Relaxed structures: KAuCl2

In KAuCl2, every Cl atom was replaced by Br or I. Each began in the structure of KAuCl2, and the atoms and the lattice relaxed within its symmetry.

KAuCl2 (P63/mmc), relaxed in PBEsol (our DFT code):
{"group": "P6_3/mmc", "cell": {"a": 4.957, "c": 14.152}, "sites": [["Au", "2c", "1/3", "2/3", 0.25], ["Cl", "4f", "1/3", "2/3", 0.0908], ["K", "2a", 0, 0, 0]]}

KAuCl2 (P63/mmc), relaxed in AM05 (VASP):
{"group": "P6_3/mmc", "cell": {"a": 5.08, "c": 14.28}, "sites": [["Au", "2c", "1/3", "2/3", 0.25], ["Cl", "4f", "1/3", "2/3", 0.0923], ["K", "2a", 0, 0, 0]]}

KAuCl2 (P63/mmc), relaxed in MS0 (VASP):
{"group": "P6_3/mmc", "cell": {"a": 4.964, "c": 14.364}, "sites": [["Au", "2c", "1/3", "2/3", 0.25], ["Cl", "4f", "1/3", "2/3", 0.0932], ["K", "2a", 0, 0, 0]]}

KAuCl2 (P63/mmc), relaxed in HISS+SOC (our DFT code):
{"group": "P6_3/mmc", "cell": {"a": 4.934, "c": 14.622}, "sites": [["Au", "2c", "1/3", "2/3", 0.25], ["Cl", "4f", "1/3", "2/3", 0.0951], ["K", "2a", 0, 0, 0]]}

KAuBr2 (P63/mmc), relaxed in PBEsol (our DFT code):
{"group": "P6_3/mmc", "cell": {"a": 5.274, "c": 14.666}, "sites": [["Au", "2c", "1/3", "2/3", 0.25], ["Br", "4f", "1/3", "2/3", 0.0877], ["K", "2a", 0, 0, 0]]}

KAuBr2 (P63/mmc), relaxed in r2SCAN (our DFT code):
{"group": "P6_3/mmc", "cell": {"a": 5.174, "c": 15.29}, "sites": [["Au", "2c", "1/3", "2/3", 0.25], ["Br", "4f", "1/3", "2/3", 0.093], ["K", "2a", 0, 0, 0]]}

KAuBr2 (P63/mmc), relaxed in AM05 (VASP):
{"group": "P6_3/mmc", "cell": {"a": 5.393, "c": 14.881}, "sites": [["Au", "2c", "1/3", "2/3", 0.25], ["Br", "4f", "1/3", "2/3", 0.09], ["K", "2a", 0, 0, 0]]}

KAuBr2 (P63/mmc), relaxed in MS0 (VASP):
{"group": "P6_3/mmc", "cell": {"a": 5.263, "c": 15.038}, "sites": [["Au", "2c", "1/3", "2/3", 0.25], ["Br", "4f", "1/3", "2/3", 0.0919], ["K", "2a", 0, 0, 0]]}

KAuBr2 (P63/mmc), relaxed in HISS+SOC (our DFT code):
{"group": "P6_3/mmc", "cell": {"a": 5.24, "c": 15.219}, "sites": [["Au", "2c", "1/3", "2/3", 0.25], ["Br", "4f", "1/3", "2/3", 0.093], ["K", "2a", 0, 0, 0]]}

KAuI2 (P63/mmc), relaxed in PBEsol (our DFT code):
{"group": "P6_3/mmc", "cell": {"a": 5.643, "c": 15.747}, "sites": [["Au", "2c", "1/3", "2/3", 0.25], ["I", "4f", "1/3", "2/3", 0.0889], ["K", "2a", 0, 0, 0]]}

KAuI2 (P63/mmc), relaxed in AM05 (VASP):
{"group": "P6_3/mmc", "cell": {"a": 5.784, "c": 15.96}, "sites": [["Au", "2c", "1/3", "2/3", 0.25], ["I", "4f", "1/3", "2/3", 0.091], ["K", "2a", 0, 0, 0]]}

KAuI2 (P63/mmc), relaxed in MS0 (VASP):
{"group": "P6_3/mmc", "cell": {"a": 5.631, "c": 16.224}, "sites": [["Au", "2c", "1/3", "2/3", 0.25], ["I", "4f", "1/3", "2/3", 0.0945], ["K", "2a", 0, 0, 0]]}

KAuI2 (P63/mmc), relaxed in HISS+SOC (our DFT code):
{"group": "P6_3/mmc", "cell": {"a": 5.64, "c": 16.257}, "sites": [["Au", "2c", "1/3", "2/3", 0.25], ["I", "4f", "1/3", "2/3", 0.0933], ["K", "2a", 0, 0, 0]]}

KAuBr2 (P63/mmc), held on the lattice of KAuCl2, relaxed in HSE06 (our DFT code):
{"group": "P6_3/mmc", "cell": {"a": 4.972, "c": 14.668}, "sites": [["Au", "2c", "1/3", "2/3", 0.25], ["Br", "4f", "1/3", "2/3", 0.0883], ["K", "2a", 0, 0, 0]]}

KAuBr2 (P63/mmc), held on the lattice of KAuCl2, relaxed in PBEsol (our DFT code):
{"group": "P6_3/mmc", "cell": {"a": 4.956, "c": 14.152}, "sites": [["Au", "2c", "1/3", "2/3", 0.25], ["Br", "4f", "1/3", "2/3", 0.0838], ["K", "2a", 0, 0, 0]]}

KAuBr2 (P63/mmc), held on the lattice of KAuCl2, relaxed in r2SCAN (our DFT code):
{"group": "P6_3/mmc", "cell": {"a": 4.872, "c": 14.651}, "sites": [["Au", "2c", "1/3", "2/3", 0.25], ["Br", "4f", "1/3", "2/3", 0.0886], ["K", "2a", 0, 0, 0]]}

KAuBr2 (P63/mmc), held on the lattice of KAuCl2, relaxed in AM05 (VASP):
{"group": "P6_3/mmc", "cell": {"a": 5.079, "c": 14.28}, "sites": [["Au", "2c", "1/3", "2/3", 0.25], ["Br", "4f", "1/3", "2/3", 0.0849], ["K", "2a", 0, 0, 0]]}

KAuBr2 (P63/mmc), held on the lattice of KAuCl2, relaxed in MS0 (VASP):
{"group": "P6_3/mmc", "cell": {"a": 4.963, "c": 14.365}, "sites": [["Au", "2c", "1/3", "2/3", 0.25], ["Br", "4f", "1/3", "2/3", 0.0868], ["K", "2a", 0, 0, 0]]}

KAuBr2 (P63/mmc), held on the lattice of KAuCl2, relaxed in HISS+SOC (our DFT code):
{"group": "P6_3/mmc", "cell": {"a": 4.935, "c": 14.622}, "sites": [["Au", "2c", "1/3", "2/3", 0.25], ["Br", "4f", "1/3", "2/3", 0.0886], ["K", "2a", 0, 0, 0]]}
